Relaxed structures: Ti4RuAu

In Ti4RuAu, every Ru atom was replaced by Fe, Co or Ir. Each began in the structure of Ti4RuAu, and the atoms and the lattice relaxed within its symmetry.

Ti4FeAu (P4/mmm), relaxed in PBEsol (VASP):
{"group": "P4/mmm", "cell": {"a": 2.937, "c": 10.456}, "sites": [["Au", "1d", 0.5, 0.5, 0.5], ["Fe", "1a", 0, 0, 0], ["Ti", "2g", 0, 0, 0.3157], ["Ti", "2h", 0.5, 0.5, 0.1389]]}

Ti4CoAu (P4/mmm), spin-polarized, relaxed in r2SCAN (VASP):
{"group": "P4/mmm", "cell": {"a": 2.988, "c": 10.547}, "sites": [["Au", "1d", 0.5, 0.5, 0.5], ["Co", "1a", 0, 0, 0], ["Ti", "2g", 0, 0, 0.3178], ["Ti", "2h", 0.5, 0.5, 0.1422]]}
